Relaxed structures: MgBe3Te4

In MgBe3Te4, every Be atom was replaced by Mn, Zn or Cd. Each began in the structure of MgBe3Te4, and the atoms and the lattice relaxed within its symmetry.

MgBe3Te4 (P-43m), relaxed in PBEsol (VASP):
{"group": "P-43m", "cell": {"a": 5.832}, "sites": [["Be", "3c", 0, 0.5, 0.5], ["Mg", "1a", 0, 0, 0], ["Te", "4e", 0.2665, 0.2665, 0.2665]]}

MgMn3Te4 (P-43m), spin-polarized, not the ground state, relaxed in r2SCAN (VASP):
{"group": "P-43m", "cell": {"a": 6.4}, "sites": [["Mg", "1a", 0, 0, 0], ["Mn", "3c", 0, 0.5, 0.5], ["Te", "4e", 0.2526, 0.2526, 0.2526]]}
